Relaxed structures: Ta2W5

In Ta2W5, every Ta atom was replaced by Al or Mo. Each began in the structure of Ta2W5, and the atoms and the lattice relaxed within its symmetry.

Ta2W5 (R-3m), relaxed in r2SCAN (our DFT code):
{"group": "R-3m", "cell": {"a": 4.519, "c": 19.465}, "sites": [["Ta", "6c", 0, 0, 0.286], ["W", "3a", 0, 0, 0], ["W", "6c", 0, 0, 0.1414], ["W", "6c", 0, 0, 0.431]]}

Ta2W5 (R-3m), relaxed in PBEsol (our DFT code):
{"group": "R-3m", "cell": {"a": 4.501, "c": 19.32}, "sites": [["Ta", "6c", 0, 0, 0.2859], ["W", "3a", 0, 0, 0], ["W", "6c", 0, 0, 0.1416], ["W", "6c", 0, 0, 0.4308]]}

Ta2W5 (R-3m), relaxed in OFR2 (VASP):
{"group": "R-3m", "cell": {"a": 4.507, "c": 19.373}, "sites": [["Ta", "6c", 0, 0, 0.2859], ["W", "3a", 0, 0, 0], ["W", "6c", 0, 0, 0.1415], ["W", "6c", 0, 0, 0.4309]]}

Ta2W5 (R-3m), relaxed in r2SCAN+D3(BJ)-ATM+SOC (our DFT code):
{"group": "R-3m", "cell": {"a": 4.511, "c": 19.421}, "sites": [["Ta", "6c", 0, 0, 0.2859], ["W", "3a", 0, 0, 0], ["W", "6c", 0, 0, 0.1414], ["W", "6c", 0, 0, 0.4309]]}

Ta2W5 (R-3m), relaxed in HSE06 (our DFT code):
{"group": "R-3m", "cell": {"a": 4.505, "c": 19.527}, "sites": [["Ta", "6c", 0, 0, 0.2862], ["W", "3a", 0, 0, 0], ["W", "6c", 0, 0, 0.141], ["W", "6c", 0, 0, 0.4315]]}

Ta2W5 (R-3m), relaxed in HISS (our DFT code):
{"group": "R-3m", "cell": {"a": 4.497, "c": 19.495}, "sites": [["Ta", "6c", 0, 0, 0.2862], ["W", "3a", 0, 0, 0], ["W", "6c", 0, 0, 0.1408], ["W", "6c", 0, 0, 0.4316]]}

Ta2W5 (R-3m), relaxed in optB88-vdW (CP2K):
{"group": "R-3m", "cell": {"a": 4.54, "c": 19.51}, "sites": [["Ta", "6c", 0, 0, 0.2859], ["W", "3a", 0, 0, 0], ["W", "6c", 0, 0, 0.1415], ["W", "6c", 0, 0, 0.4309]]}

Al2W5 (R-3m), relaxed in PBEsol (our DFT code):
{"group": "R-3m", "cell": {"a": 4.44, "c": 18.924}, "sites": [["Al", "6c", 0, 0, 0.2837], ["W", "3a", 0, 0, 0], ["W", "6c", 0, 0, 0.1372], ["W", "6c", 0, 0, 0.4305]]}

Al2W5 (R-3m), relaxed in OFR2 (VASP):
{"group": "R-3m", "cell": {"a": 4.445, "c": 18.933}, "sites": [["Al", "6c", 0, 0, 0.2836], ["W", "3a", 0, 0, 0], ["W", "6c", 0, 0, 0.1371], ["W", "6c", 0, 0, 0.4305]]}

Al2W5 (R-3m), relaxed in r2SCAN+D3(BJ)-ATM+SOC (our DFT code):
{"group": "R-3m", "cell": {"a": 4.447, "c": 18.933}, "sites": [["Al", "6c", 0, 0, 0.2838], ["W", "3a", 0, 0, 0], ["W", "6c", 0, 0, 0.1373], ["W", "6c", 0, 0, 0.4302]]}

Al2W5 (R-3m), relaxed in HISS (our DFT code):
{"group": "R-3m", "cell": {"a": 4.454, "c": 18.932}, "sites": [["Al", "6c", 0, 0, 0.2837], ["W", "3a", 0, 0, 0], ["W", "6c", 0, 0, 0.1359], ["W", "6c", 0, 0, 0.4328]]}

Al2W5 (R-3m), relaxed in optB88-vdW (CP2K):
{"group": "R-3m", "cell": {"a": 4.482, "c": 19.105}, "sites": [["Al", "6c", 0, 0, 0.2835], ["W", "3a", 0, 0, 0], ["W", "6c", 0, 0, 0.1367], ["W", "6c", 0, 0, 0.431]]}

Mo2W5 (R-3m), relaxed in r2SCAN (our DFT code):
{"group": "R-3m", "cell": {"a": 4.473, "c": 19.198}, "sites": [["Mo", "6c", 0, 0, 0.2858], ["W", "3a", 0, 0, 0], ["W", "6c", 0, 0, 0.1429], ["W", "6c", 0, 0, 0.4286]]}

Mo2W5 (R-3m), relaxed in PBEsol (our DFT code):
{"group": "R-3m", "cell": {"a": 4.449, "c": 19.099}, "sites": [["Mo", "6c", 0, 0, 0.2858], ["W", "3a", 0, 0, 0], ["W", "6c", 0, 0, 0.1428], ["W", "6c", 0, 0, 0.4285]]}

Mo2W5 (R-3m), relaxed in OFR2 (VASP):
{"group": "R-3m", "cell": {"a": 4.458, "c": 19.138}, "sites": [["Mo", "6c", 0, 0, 0.2858], ["W", "3a", 0, 0, 0], ["W", "6c", 0, 0, 0.1428], ["W", "6c", 0, 0, 0.4285]]}

Mo2W5 (R-3m), relaxed in r2SCAN+D3(BJ)-ATM+SOC (our DFT code):
{"group": "R-3m", "cell": {"a": 4.466, "c": 19.162}, "sites": [["Mo", "6c", 0, 0, 0.2857], ["W", "3a", 0, 0, 0], ["W", "6c", 0, 0, 0.143], ["W", "6c", 0, 0, 0.4285]]}

Mo2W5 (R-3m), relaxed in HSE06 (our DFT code):
{"group": "R-3m", "cell": {"a": 4.459, "c": 19.142}, "sites": [["Mo", "6c", 0, 0, 0.2857], ["W", "3a", 0, 0, 0], ["W", "6c", 0, 0, 0.143], ["W", "6c", 0, 0, 0.4283]]}

Mo2W5 (R-3m), relaxed in HISS (our DFT code):
{"group": "R-3m", "cell": {"a": 4.451, "c": 19.105}, "sites": [["Mo", "6c", 0, 0, 0.2857], ["W", "3a", 0, 0, 0], ["W", "6c", 0, 0, 0.143], ["W", "6c", 0, 0, 0.4283]]}

Mo2W5 (R-3m), relaxed in optB88-vdW (CP2K):
{"group": "R-3m", "cell": {"a": 4.496, "c": 19.284}, "sites": [["Mo", "6c", 0, 0, 0.2858], ["W", "3a", 0, 0, 0], ["W", "6c", 0, 0, 0.1427], ["W", "6c", 0, 0, 0.4288]]}

Mo2W5 (R-3m), held on the lattice of Ta2W5, relaxed in r2SCAN (our DFT code):
{"group": "R-3m", "cell": {"a": 4.519, "c": 19.466}, "sites": [["Mo", "6c", 0, 0, 0.2858], ["W", "3a", 0, 0, 0], ["W", "6c", 0, 0, 0.1428], ["W", "6c", 0, 0, 0.4287]]}

Mo2W5 (R-3m), held on the lattice of Ta2W5, relaxed in PBEsol (our DFT code):
{"group": "R-3m", "cell": {"a": 4.501, "c": 19.32}, "sites": [["Mo", "6c", 0, 0, 0.2858], ["W", "3a", 0, 0, 0], ["W", "6c", 0, 0, 0.1428], ["W", "6c", 0, 0, 0.4286]]}

Mo2W5 (R-3m), held on the lattice of Ta2W5, relaxed in OFR2 (VASP):
{"group": "R-3m", "cell": {"a": 4.507, "c": 19.373}, "sites": [["Mo", "6c", 0, 0, 0.2858], ["W", "3a", 0, 0, 0], ["W", "6c", 0, 0, 0.1428], ["W", "6c", 0, 0, 0.4286]]}

Mo2W5 (R-3m), held on the lattice of Ta2W5, relaxed in r2SCAN+D3(BJ)-ATM+SOC (our DFT code):
{"group": "R-3m", "cell": {"a": 4.511, "c": 19.421}, "sites": [["Mo", "6c", 0, 0, 0.2857], ["W", "3a", 0, 0, 0], ["W", "6c", 0, 0, 0.1429], ["W", "6c", 0, 0, 0.4286]]}

Mo2W5 (R-3m), held on the lattice of Ta2W5, relaxed in HISS (our DFT code):
{"group": "R-3m", "cell": {"a": 4.496, "c": 19.496}, "sites": [["Mo", "6c", 0, 0, 0.2857], ["W", "3a", 0, 0, 0], ["W", "6c", 0, 0, 0.143], ["W", "6c", 0, 0, 0.4284]]}

Mo2W5 (R-3m), held on the lattice of Ta2W5, relaxed in optB88-vdW (CP2K):
{"group": "R-3m", "cell": {"a": 4.54, "c": 19.51}, "sites": [["Mo", "6c", 0, 0, 0.2858], ["W", "3a", 0, 0, 0], ["W", "6c", 0, 0, 0.1427], ["W", "6c", 0, 0, 0.4289]]}
